Relaxed structures: SrO4Cl2

In SrO4Cl2, every Cl atom was replaced by Br or I. Each began in the structure of SrO4Cl2, and the atoms and the lattice relaxed within its symmetry.

SrO4Cl2 (Ccce), relaxed in rVV10 (our DFT code):
{"group": "Ccce", "origin": 2, "cell": {"a": 6.004, "b": 12.47, "c": 5.972}, "sites": [["Cl", "8f", 0, 0.0722, 0.75], ["O", "16i", 0.1584, 0.1445, 0.5946], ["Sr", "4a", 0, 0.25, 0.25]]}

SrO4Cl2 (Ccce), relaxed in r2SCAN+D3(BJ) (our DFT code):
{"group": "Ccce", "origin": 2, "cell": {"a": 5.961, "b": 12.393, "c": 5.915}, "sites": [["Cl", "8f", 0, 0.0732, 0.75], ["O", "16i", 0.156, 0.145, 0.5975], ["Sr", "4a", 0, 0.25, 0.25]]}

SrO4Cl2 (Ccce), relaxed in r2SCAN+rVV10 (our DFT code):
{"group": "Ccce", "origin": 2, "cell": {"a": 5.951, "b": 12.258, "c": 5.905}, "sites": [["Cl", "8f", 0, 0.0713, 0.75], ["O", "16i", 0.1567, 0.1441, 0.5974], ["Sr", "4a", 0, 0.25, 0.25]]}

SrO4Cl2 (Ccce), relaxed in vdW-DF-cx (SIESTA) (doubtful: it relaxed to a cell whose proportions differ from the given one's by over 8%):
{"group": "Ccce", "origin": 2, "cell": {"a": 6.01, "b": 12.054, "c": 5.993}, "sites": [["Cl", "8f", 0, 0.0691, 0.75], ["O", "16i", 0.161, 0.1434, 0.5922], ["Sr", "4a", 0, 0.25, 0.25]]}

SrO4Br2 (Ccce), relaxed in HSE06+D3 (VASP):
{"group": "Ccce", "origin": 2, "cell": {"a": 6.105, "b": 13.635, "c": 6.022}, "sites": [["Br", "8f", 0, 0.0794, 0.75], ["O", "16i", 0.1623, 0.1535, 0.5894], ["Sr", "4a", 0, 0.25, 0.25]]}

SrO4Br2 (Ccce), relaxed in rVV10 (our DFT code):
{"group": "Ccce", "origin": 2, "cell": {"a": 6.157, "b": 12.987, "c": 6.061}, "sites": [["Br", "8f", 0, 0.07, 0.75], ["O", "16i", 0.1685, 0.1492, 0.5856], ["Sr", "4a", 0, 0.25, 0.25]]}

SrO4Br2 (Ccce), relaxed in r2SCAN+D3(BJ) (our DFT code):
{"group": "Ccce", "origin": 2, "cell": {"a": 6.107, "b": 12.944, "c": 5.995}, "sites": [["Br", "8f", 0, 0.0714, 0.75], ["O", "16i", 0.1654, 0.1498, 0.5889], ["Sr", "4a", 0, 0.25, 0.25]]}

SrO4Br2 (Ccce), relaxed in vdW-DF-cx (SIESTA) (doubtful: it relaxed to a cell whose proportions differ from the given one's by over 8%):
{"group": "Ccce", "origin": 2, "cell": {"a": 6.158, "b": 12.548, "c": 6.087}, "sites": [["Br", "8f", 0, 0.0671, 0.75], ["O", "16i", 0.1722, 0.1478, 0.5826], ["Sr", "4a", 0, 0.25, 0.25]]}

SrO4I2 (Ccce), relaxed in HSE06+D3 (VASP):
{"group": "Ccce", "origin": 2, "cell": {"a": 6.215, "b": 14.805, "c": 5.973}, "sites": [["I", "8f", 0, 0.081, 0.75], ["O", "16i", 0.1659, 0.1598, 0.5837], ["Sr", "4a", 0, 0.25, 0.25]]}

SrO4I2 (Ccce), relaxed in rVV10 (our DFT code):
{"group": "Ccce", "origin": 2, "cell": {"a": 6.301, "b": 14.299, "c": 6.015}, "sites": [["I", "8f", 0, 0.0741, 0.75], ["O", "16i", 0.171, 0.1578, 0.5802], ["Sr", "4a", 0, 0.25, 0.25]]}

SrO4I2 (Ccce), relaxed in r2SCAN+D3(BJ) (our DFT code):
{"group": "Ccce", "origin": 2, "cell": {"a": 6.244, "b": 14.305, "c": 5.947}, "sites": [["I", "8f", 0, 0.0758, 0.75], ["O", "16i", 0.1679, 0.1585, 0.5833], ["Sr", "4a", 0, 0.25, 0.25]]}

SrO4I2 (Ccce), relaxed in r2SCAN+rVV10 (our DFT code):
{"group": "Ccce", "origin": 2, "cell": {"a": 6.241, "b": 14.173, "c": 5.934}, "sites": [["I", "8f", 0, 0.0744, 0.75], ["O", "16i", 0.1685, 0.158, 0.583], ["Sr", "4a", 0, 0.25, 0.25]]}

SrO4I2 (Ccce), relaxed in vdW-DF-cx (SIESTA) (doubtful: it relaxed to a cell whose proportions differ from the given one's by over 8%):
{"group": "Ccce", "origin": 2, "cell": {"a": 6.327, "b": 13.629, "c": 6.076}, "sites": [["I", "8f", 0, 0.0691, 0.75], ["O", "16i", 0.1782, 0.1556, 0.5741], ["Sr", "4a", 0, 0.25, 0.25]]}

SrO4Br2 (Ccce), held on the lattice of SrO4Cl2, relaxed in HSE06+D3 (VASP):
{"group": "Ccce", "origin": 2, "cell": {"a": 5.955, "b": 13.072, "c": 5.92}, "sites": [["Br", "8f", 0, 0.0705, 0.75], ["O", "16i", 0.1655, 0.1484, 0.5885], ["Sr", "4a", 0, 0.25, 0.25]]}

SrO4Br2 (Ccce), held on the lattice of SrO4Cl2, relaxed in rVV10 (our DFT code):
{"group": "Ccce", "origin": 2, "cell": {"a": 6.004, "b": 12.47, "c": 5.972}, "sites": [["Br", "8f", 0, 0.0623, 0.75], ["O", "16i", 0.1717, 0.1453, 0.5849], ["Sr", "4a", 0, 0.25, 0.25]]}

SrO4Br2 (Ccce), held on the lattice of SrO4Cl2, relaxed in r2SCAN+D3(BJ) (our DFT code):
{"group": "Ccce", "origin": 2, "cell": {"a": 5.961, "b": 12.393, "c": 5.915}, "sites": [["Br", "8f", 0, 0.0633, 0.75], ["O", "16i", 0.1686, 0.1456, 0.5882], ["Sr", "4a", 0, 0.25, 0.25]]}

SrO4Br2 (Ccce), held on the lattice of SrO4Cl2, relaxed in vdW-DF-cx (SIESTA) (doubtful: it relaxed to a cell whose proportions differ from the given one's by over 8%):
{"group": "Ccce", "origin": 2, "cell": {"a": 6.009, "b": 12.053, "c": 5.993}, "sites": [["Br", "8f", 0, 0.0588, 0.75], ["O", "16i", 0.1755, 0.1434, 0.5822], ["Sr", "4a", 0, 0.25, 0.25]]}
